Crystal record: MgTiO3 (C2/c)

This crystal was modelled from MgSiO3 (C2/c) by replacing Si by Ti.

The geometry is from PBE (VASP, 520 eV cutoff) under symmetry constraints. Single-point runs followed with r2SCAN (GPAW). Values from the machine-learned potential MACE-MPA-0 follow a separate relaxation.

Computing times, on virtual CPUs of a shared server
Method | k-points | One run
PBE (VASP) | 4×4×5 | not given
r2SCAN (GPAW) | 4×4×5 | 54 min on 8 CPUs
MACE-MPA-0 | n/a | under 1 s on 1 CPU
One run is the wall time to compute the 20-atom cell from scratch, at fixed geometry with those k-points, plus any analysis of its bands, orbitals and charges, which differs between methods.

data_MgTiO3
_symmetry_space_group_name_H-M 'C2/c'
_symmetry_Int_Tables_number 15
_cell_length_a 10.932
_cell_length_b 8.971
_cell_length_c 5.726
_cell_angle_alpha 90
_cell_angle_beta 114.68
_cell_angle_gamma 90
loop_
_atom_site_label
_atom_site_fract_x
_atom_site_fract_y
_atom_site_fract_z
O1 0.1417 0.4402 0.3398
O2 0.3806 0.2571 0.3256
O3 0.1089 0.0947 0.1635
Mg1 0 0.2556 0.25
Mg2 0 0.0914 0.75
Ti1 0.2937 0.0899 0.3083

Mg has 6 O at 2.05 to 2.23 Å; Ti has 4 O at 1.76 to 1.88 Å.

Band gap (eV): PBE gives 3.91, r2SCAN gives 4.36
Formation energy (eV/atom): PBE gives −2.912, MACE-MPA-0 gives −3.033
Volume per atom (Å³): PBE gives 12.76, MACE-MPA-0 gives 12.92
Bulk modulus (GPa): MACE-MPA-0 gives 96
Highest TO phonon at Γ (cm⁻¹): PBE gives 851, MACE-MPA-0 gives 851

In PBE the gap is nearly direct; the valence edge is mainly O p; the conduction edge is mainly Ti d. The force field rigid-ion Morse has no result, as it relaxes the crystal to another structure.

A sample of this composition has been made, with a cell that fits R-3 (Sánchez-Zambrano et al., 2022).

At 0 K, PBE finds no imaginary vibration at the zone centre.